Relaxed structures: InGaSb2

In InGaSb2, every Sb atom was replaced by As or Bi. Each began in the structure of InGaSb2, and the atoms and the lattice relaxed within its symmetry.

InGaBi2 (R3m), relaxed in LDA (GPAW):
{"group": "R3m", "cell": {"a": 4.549, "c": 22.364}, "sites": [["Bi", "3a", 0, 0, 0.1292], ["Bi", "3a", 0, 0, 0.6203], ["Ga", "3a", 0, 0, 0.4994], ["In", "3a", 0, 0, 0.0011]]}

InGaBi2 (R3m), held on the lattice of InGaSb2, relaxed in LDA (GPAW):
{"group": "R3m", "cell": {"a": 4.408, "c": 21.655}, "sites": [["Bi", "3a", 0, 0, 0.3801], ["Bi", "3a", 0, 0, 0.8703], ["Ga", "3a", 0, 0, 0.5011], ["In", "3a", 0, 0, 0.9984]]}
